Relaxed structures: Ru2NiCuAl4

In Ru2NiCuAl4, a fraction x of the Ru atoms was replaced by W. Every composition used one cell of 16 atoms with 4 of these sites, and the atoms and the lattice relaxed.

Ru2NiCuAl4 (Pmmm), relaxed in r2SCAN:
{"group": "Pmmm", "cell": {"a": 3.018, "b": 5.657, "c": 6.024}, "sites": [["Al", "4u", 0, 0.2457, 0.244], ["Cu", "1h", 0.5, 0.5, 0.5], ["Ni", "1f", 0.5, 0.5, 0], ["Ru", "1b", 0.5, 0, 0], ["Ru", "1d", 0.5, 0, 0.5]]}

Ru2NiCuAl4 (Pmmm), relaxed in PBEsol:
{"group": "Pmmm", "cell": {"a": 3.015, "b": 5.642, "c": 6.015}, "sites": [["Al", "4u", 0, 0.2462, 0.2442], ["Cu", "1h", 0.5, 0.5, 0.5], ["Ni", "1f", 0.5, 0.5, 0], ["Ru", "1b", 0.5, 0, 0], ["Ru", "1d", 0.5, 0, 0.5]]}

Ru3WNi2Cu2Al8 (Fmmm), relaxed in PBEsol:
{"group": "Fmmm", "cell": {"a": 6.144, "b": 11.335, "c": 12.018}, "sites": [["Al", "32p", 0.2391, 0.1253, 0.1243], ["Cu", "8c", 0, 0.25, 0.25], ["Ni", "8h", 0, 0.2443, 0.5], ["Ru", "4a", 0, 0, 0], ["Ru", "8i", 0, 0, 0.2535], ["W", "4b", 0, 0, 0.5]]}

RuWNiCuAl4 (Fmm2), relaxed in PBEsol:
{"group": "Fmm2", "cell": {"a": 6.368, "b": 11.536, "c": 11.61}, "sites": [["Al", "16e", 0.2222, 0.1311, 0.6277], ["Al", "16e", 0.2481, 0.1268, 0.3721], ["Cu", "8c", 0, 0.2443, 0.9962], ["Ni", "8c", 0, 0.2464, 0.2547], ["Ru", "4a", 0, 0, 0.4937], ["Ru", "4a", 0, 0, 0.7577], ["W", "4a", 0, 0, 0.0161], ["W", "4a", 0, 0, 0.2316]]}

RuW3Ni2Cu2Al8 (Fmmm), relaxed in PBEsol:
{"group": "Fmmm", "cell": {"a": 6.397, "b": 11.465, "c": 11.805}, "sites": [["Al", "32p", 0.2276, 0.1265, 0.3687], ["Cu", "8i", 0, 0, 0.2389], ["Ni", "8c", 0, 0.25, 0.25], ["Ru", "4b", 0, 0, 0.5], ["W", "4a", 0, 0, 0], ["W", "8h", 0, 0.2304, 0]]}

W2NiCuAl4 (Pmmm), relaxed in r2SCAN:
{"group": "Pmmm", "cell": {"a": 2.724, "b": 5.453, "c": 7.423}, "sites": [["Al", "4u", 0, 0.2459, 0.2773], ["Cu", "1h", 0.5, 0.5, 0.5], ["Ni", "1d", 0.5, 0, 0.5], ["W", "1b", 0.5, 0, 0], ["W", "1f", 0.5, 0.5, 0]]}

W2NiCuAl4 (Pmmm), relaxed in PBEsol:
{"group": "Pmmm", "cell": {"a": 2.719, "b": 5.442, "c": 7.41}, "sites": [["Al", "4u", 0, 0.2461, 0.2768], ["Cu", "1h", 0.5, 0.5, 0.5], ["Ni", "1d", 0.5, 0, 0.5], ["W", "1b", 0.5, 0, 0], ["W", "1f", 0.5, 0.5, 0]]}
